Relaxed structures: Y3Sc4N7

Biaxial strain was applied to Y3Sc4N7 in the (001) plane. Positive strain is tensile. Indices refer to the conventional cell of the ordered crystal (Cm). On the cubic axes of the simpler crystal in which Sc and Y aren't told apart, (001) is of the type {331}. The atoms and the rest of the lattice relaxed, so that the only stress is the imposed one.

Y3Sc4N7 (Cm), -1% biaxial strain in the (001) plane, relaxed in r2SCAN (VASP):
{"group": "Cm", "cell": {"a": 14.306, "b": 3.278, "c": 8.147, "beta": 111.74}, "sites": [["N", "2a", 0.0107, 0, 0.5235], ["N", "2a", 0.0852, 0.5, 0.231], ["N", "2a", 0.15, 0, 0.9401], ["N", "2a", 0.2183, 0.5, 0.6403], ["N", "2a", 0.2897, 0, 0.3693], ["N", "2a", 0.3607, 0.5, 0.0851], ["N", "2a", 0.4348, 0, 0.7806], ["Sc", "2a", 0.0762, 0.5, 0.7196], ["Sc", "2a", 0.1537, 0, 0.4391], ["Sc", "2a", 0.2213, 0.5, 0.1567], ["Sc", "2a", 0.363, 0.5, 0.5796], ["Y", "2a", 0.0093, 0, 0.0083], ["Y", "2a", 0.2888, 0, 0.8621], ["Y", "2a", 0.4367, 0, 0.3028]]}

Y3Sc4N7 (Cm), -1% biaxial strain in the (001) plane, relaxed in PBE (Quantum ESPRESSO):
{"group": "Cm", "cell": {"a": 14.323, "b": 3.282, "c": 8.156, "beta": 111.75}, "sites": [["N", "2a", 0.0107, 0, 0.5239], ["N", "2a", 0.0854, 0.5, 0.2312], ["N", "2a", 0.1501, 0, 0.9402], ["N", "2a", 0.2183, 0.5, 0.6399], ["N", "2a", 0.2896, 0, 0.3694], ["N", "2a", 0.3606, 0.5, 0.0852], ["N", "2a", 0.4349, 0, 0.7804], ["Sc", "2a", 0.076, 0.5, 0.7195], ["Sc", "2a", 0.1539, 0, 0.4389], ["Sc", "2a", 0.2212, 0.5, 0.1566], ["Sc", "2a", 0.363, 0.5, 0.5797], ["Y", "2a", 0.0093, 0, 0.0083], ["Y", "2a", 0.2887, 0, 0.8619], ["Y", "2a", 0.4366, 0, 0.3029]]}

Y3Sc4N7 (Cm), -2% biaxial strain in the (001) plane, relaxed in r2SCAN (VASP):
{"group": "Cm", "cell": {"a": 14.161, "b": 3.245, "c": 8.169, "beta": 111.42}, "sites": [["N", "2a", 0.0108, 0, 0.5235], ["N", "2a", 0.0851, 0.5, 0.2312], ["N", "2a", 0.1501, 0, 0.9401], ["N", "2a", 0.2182, 0.5, 0.6402], ["N", "2a", 0.2897, 0, 0.3694], ["N", "2a", 0.3607, 0.5, 0.0851], ["N", "2a", 0.4348, 0, 0.7804], ["Sc", "2a", 0.0762, 0.5, 0.7194], ["Sc", "2a", 0.1535, 0, 0.4393], ["Sc", "2a", 0.2214, 0.5, 0.1568], ["Sc", "2a", 0.3631, 0.5, 0.5796], ["Y", "2a", 0.0091, 0, 0.0084], ["Y", "2a", 0.2889, 0, 0.8619], ["Y", "2a", 0.4367, 0, 0.3028]]}

Y3Sc4N7 (Cm), -2% biaxial strain in the (001) plane, relaxed in PBE (Quantum ESPRESSO):
{"group": "Cm", "cell": {"a": 14.178, "b": 3.249, "c": 8.178, "beta": 111.43}, "sites": [["N", "2a", 0.0108, 0, 0.5239], ["N", "2a", 0.0854, 0.5, 0.2314], ["N", "2a", 0.1501, 0, 0.9402], ["N", "2a", 0.2182, 0.5, 0.6398], ["N", "2a", 0.2896, 0, 0.3695], ["N", "2a", 0.3606, 0.5, 0.0852], ["N", "2a", 0.4349, 0, 0.7802], ["Sc", "2a", 0.076, 0.5, 0.7193], ["Sc", "2a", 0.1537, 0, 0.4392], ["Sc", "2a", 0.2214, 0.5, 0.1568], ["Sc", "2a", 0.3631, 0.5, 0.5796], ["Y", "2a", 0.0092, 0, 0.0085], ["Y", "2a", 0.2888, 0, 0.8617], ["Y", "2a", 0.4367, 0, 0.3029]]}

Y3Sc4N7 (Cm), -3% biaxial strain in the (001) plane, relaxed in r2SCAN (VASP):
{"group": "Cm", "cell": {"a": 14.017, "b": 3.212, "c": 8.194, "beta": 111.1}, "sites": [["N", "2a", 0.0108, 0, 0.5235], ["N", "2a", 0.0851, 0.5, 0.2314], ["N", "2a", 0.1501, 0, 0.9401], ["N", "2a", 0.2181, 0.5, 0.6401], ["N", "2a", 0.2897, 0, 0.3695], ["N", "2a", 0.3607, 0.5, 0.0851], ["N", "2a", 0.4349, 0, 0.7802], ["Sc", "2a", 0.0762, 0.5, 0.7192], ["Sc", "2a", 0.1533, 0, 0.4396], ["Sc", "2a", 0.2215, 0.5, 0.1569], ["Sc", "2a", 0.3632, 0.5, 0.5795], ["Y", "2a", 0.009, 0, 0.0085], ["Y", "2a", 0.289, 0, 0.8617], ["Y", "2a", 0.4368, 0, 0.3028]]}

Y3Sc4N7 (Cm), -3% biaxial strain in the (001) plane, relaxed in PBE (Quantum ESPRESSO):
{"group": "Cm", "cell": {"a": 14.034, "b": 3.215, "c": 8.203, "beta": 111.11}, "sites": [["N", "2a", 0.0109, 0, 0.5238], ["N", "2a", 0.0854, 0.5, 0.2316], ["N", "2a", 0.1501, 0, 0.9402], ["N", "2a", 0.2181, 0.5, 0.6398], ["N", "2a", 0.2896, 0, 0.3696], ["N", "2a", 0.3605, 0.5, 0.0852], ["N", "2a", 0.4349, 0, 0.7799], ["Sc", "2a", 0.076, 0.5, 0.719], ["Sc", "2a", 0.1535, 0, 0.4395], ["Sc", "2a", 0.2215, 0.5, 0.157], ["Sc", "2a", 0.3631, 0.5, 0.5795], ["Y", "2a", 0.009, 0, 0.0086], ["Y", "2a", 0.289, 0, 0.8615], ["Y", "2a", 0.4368, 0, 0.3029]]}

Y3Sc4N7 (Cm), -3% biaxial strain in the (001) plane, other dimensions held, relaxed in r2SCAN (VASP):
{"group": "Cm", "cell": {"a": 14.017, "b": 3.212, "c": 8.092, "beta": 111.45}, "sites": [["N", "2a", 0.0111, 0, 0.5239], ["N", "2a", 0.085, 0.5, 0.2314], ["N", "2a", 0.1501, 0, 0.9402], ["N", "2a", 0.2181, 0.5, 0.6399], ["N", "2a", 0.2896, 0, 0.3692], ["N", "2a", 0.3606, 0.5, 0.085], ["N", "2a", 0.4348, 0, 0.7801], ["Sc", "2a", 0.0767, 0.5, 0.7204], ["Sc", "2a", 0.153, 0, 0.4393], ["Sc", "2a", 0.2214, 0.5, 0.1566], ["Sc", "2a", 0.363, 0.5, 0.579], ["Y", "2a", 0.0088, 0, 0.0084], ["Y", "2a", 0.2892, 0, 0.8615], ["Y", "2a", 0.4369, 0, 0.3031]]}

Y3Sc4N7 (Cm), -3% biaxial strain in the (001) plane, other dimensions held, relaxed in PBE (Quantum ESPRESSO):
{"group": "Cm", "cell": {"a": 14.034, "b": 3.215, "c": 8.102, "beta": 111.47}, "sites": [["N", "2a", 0.0112, 0, 0.5242], ["N", "2a", 0.0853, 0.5, 0.2317], ["N", "2a", 0.1501, 0, 0.9402], ["N", "2a", 0.218, 0.5, 0.6396], ["N", "2a", 0.2895, 0, 0.3693], ["N", "2a", 0.3605, 0.5, 0.0851], ["N", "2a", 0.4349, 0, 0.7798], ["Sc", "2a", 0.0766, 0.5, 0.7203], ["Sc", "2a", 0.1531, 0, 0.4393], ["Sc", "2a", 0.2214, 0.5, 0.1567], ["Sc", "2a", 0.363, 0.5, 0.5789], ["Y", "2a", 0.0088, 0, 0.0085], ["Y", "2a", 0.2891, 0, 0.8613], ["Y", "2a", 0.4368, 0, 0.3032]]}
